Relaxed structures: MgMnTe2

In MgMnTe2, a fraction x of the Te atoms was replaced by Se. Every composition used one cell of 8 atoms with 4 of these sites, and the atoms and the lattice relaxed.

MgMnTe2 (P-4m2), spin-polarized, not the ground state, relaxed in PBEsol (VASP):
{"group": "P-4m2", "cell": {"a": 4.494, "c": 6.303}, "sites": [["Mg", "1a", 0, 0, 0], ["Mn", "1c", 0.5, 0.5, 0.5], ["Te", "2g", 0, 0.5, 0.7384]]}

MgMnTe2 (P-4m2), spin-polarized, not the ground state, relaxed in LDA (GPAW):
{"group": "P-4m2", "cell": {"a": 4.433, "c": 6.214}, "sites": [["Mg", "1a", 0, 0, 0], ["Mn", "1c", 0.5, 0.5, 0.5], ["Te", "2g", 0, 0.5, 0.7364]]}

MgMnTe2 (P-4m2), spin-polarized, not the ground state, relaxed in SCAN+rVV10 (VASP):
{"group": "P-4m2", "cell": {"a": 4.52, "c": 6.328}, "sites": [["Mg", "1a", 0, 0, 0], ["Mn", "1c", 0.5, 0.5, 0.5], ["Te", "2g", 0, 0.5, 0.7429]]}

MgMnTe2 (P-4m2), spin-polarized, not the ground state, relaxed in r2SCAN (GPAW):
{"group": "P-4m2", "cell": {"a": 4.537, "c": 6.384}, "sites": [["Mg", "1a", 0, 0, 0], ["Mn", "1c", 0.5, 0.5, 0.5], ["Te", "2g", 0, 0.5, 0.7438]]}

MgMnTeSe (Pmm2), spin-polarized, relaxed in LDA (GPAW):
{"group": "Pmm2", "cell": {"a": 4.267, "b": 4.287, "c": 5.961}, "sites": [["Mg", "1b", 0, 0.5, 0.9759], ["Mn", "1c", 0.5, 0, 0.5244], ["Se", "1d", 0.5, 0.5, 0.7381], ["Te", "1a", 0, 0, 0.2616]]}

MgMnTeSe (Pmm2), spin-polarized, relaxed in SCAN+rVV10 (VASP):
{"group": "Pmm2", "cell": {"a": 4.334, "b": 4.349, "c": 6.089}, "sites": [["Mg", "1a", 0, 0, 0.9769], ["Mn", "1d", 0.5, 0.5, 0.5218], ["Se", "1c", 0.5, 0, 0.7455], ["Te", "1b", 0, 0.5, 0.2558]]}

MgMnTeSe (Pmm2), spin-polarized, relaxed in r2SCAN (GPAW):
{"group": "Pmm2", "cell": {"a": 4.36, "b": 4.381, "c": 6.12}, "sites": [["Mg", "1a", 0, 0, 0.9772], ["Mn", "1d", 0.5, 0.5, 0.5227], ["Se", "1c", 0.5, 0, 0.7454], ["Te", "1b", 0, 0.5, 0.2547]]}

MgMnSe2 (P-4m2), spin-polarized, relaxed in PBEsol (VASP):
{"group": "P-4m2", "cell": {"a": 4.167, "c": 5.824}, "sites": [["Mg", "1a", 0, 0, 0], ["Mn", "1c", 0.5, 0.5, 0.5], ["Se", "2g", 0, 0.5, 0.7418]]}

MgMnSe2 (P-4m2), spin-polarized, relaxed in LDA (GPAW):
{"group": "P-4m2", "cell": {"a": 4.117, "c": 5.749}, "sites": [["Mg", "1a", 0, 0, 0], ["Mn", "1c", 0.5, 0.5, 0.5], ["Se", "2g", 0, 0.5, 0.7405]]}

MgMnSe2 (P-4m2), spin-polarized, relaxed in SCAN+rVV10 (VASP):
{"group": "P-4m2", "cell": {"a": 4.162, "c": 5.889}, "sites": [["Mg", "1a", 0, 0, 0], ["Mn", "1c", 0.5, 0.5, 0.5], ["Se", "2g", 0, 0.5, 0.7473]]}

MgMnSe2 (P-4m2), spin-polarized, relaxed in r2SCAN (GPAW):
{"group": "P-4m2", "cell": {"a": 4.198, "c": 5.896}, "sites": [["Mg", "1a", 0, 0, 0], ["Mn", "1c", 0.5, 0.5, 0.5], ["Se", "2g", 0, 0.5, 0.7472]]}
